Crystal record: HfTiAg2 (P4mm)

The starting structure is a calculated one from the Open Quantum Materials Database.

Structure relaxed by r2SCAN in our DFT code. Also run on that structure: the hybrid HSE06 (our DFT code). Relaxed separately: PBEsol (our DFT code) and the machine-learned potential PET-OMAD-S.

Computing times, on virtual CPUs of a shared AMD EPYC server
Method | k-points | One run
r2SCAN (our DFT code) | 11×11×6 | 59 s on 1 CPU
r2SCAN (VASP) | 11×11×6 | not given
PBEsol (our DFT code) | 11×11×6 | 27 s on 1 CPU
r2SCAN+SOC (our DFT code) | 11×11×6 | 1.8 min on 1 CPU
r2SCAN-L (VASP) | 11×11×6 | not given
mTASK (VASP) | 11×11×6 | not given
HSE06 (our DFT code) | 10×10×6 | 48 s on 6 CPUs
PET-OMAD-S | n/a | under 1 s on 1 CPU
PBEsol+DMFT (w2dynamics) | 10×10×6 | not given
One run is the wall time to compute the 4-atom cell from scratch, at fixed geometry with those k-points, plus any analysis of its bands, orbitals and charges, which differs between methods. DMFT's k-points and times are for primitive cells, which can have fewer atoms, and one run covers its bands and all the iterations of its loop.

The Fermi velocity is from interpolated bands, which at times puts it 10 to 20% too low. HSE06 tends to make a metal's bands too wide and its moments too large, so a GGA is often nearer to measurement. The density of states is a broadened average over interpolated bands, and can be 20% or more from the value at the Fermi level itself.

Formation energy (eV/atom): r2SCAN gives −0.066, PBEsol gives −0.105, PET-OMAD-S gives −0.107
Volume per atom (Å³): r2SCAN gives 18.10, PBEsol gives 17.63, PET-OMAD-S gives 17.64
Bulk modulus (GPa): PBEsol gives 132, PET-OMAD-S gives 122
Density of states at E_F (states/eV per atom): r2SCAN gives 0.56, HSE06 gives 0.45, PBEsol gives 0.57
Shear modulus (GPa): PBEsol gives 58, PET-OMAD-S gives 54
Debye temperature from elasticity (K): PBEsol gives 301, PET-OMAD-S gives 290
Highest phonon at Γ (cm⁻¹): PBEsol gives 249, PET-OMAD-S gives 250
Mean Fermi velocity (10⁵ m/s): r2SCAN gives 4.1, HSE06 gives 4.9, PBEsol gives 4.1

It has no band gap in r2SCAN. It has none in HSE06 either. Dynamical mean-field theory (PBEsol+DMFT in w2dynamics; U = 3.7 eV and J = 0.57 eV on Ti d) describes the paramagnet at 600 K. Such results depend on U and J. The paramagnet is a Fermi liquid. It has a mass enhancement of 1.1 and no large unscreened d moment.

At 0 K, PBEsol finds no imaginary vibration at the zone centre.

The crystal is tetragonal (P4mm). Its primitive cell in JSON:
{"lattice_angstrom": [[3.3506, 0.0, 0.0], [0.0, 3.3506, 0.0], [0.0, 0.0, 6.4473]], "species": ["Ti", "Ag", "Ag", "Hf"], "fractional": [[0.5, 0.5, 0.268], [0.0, 0.0, 0.4982], [0.5, 0.5, 0.7393], [0.0, 0.0, 0.9974]]}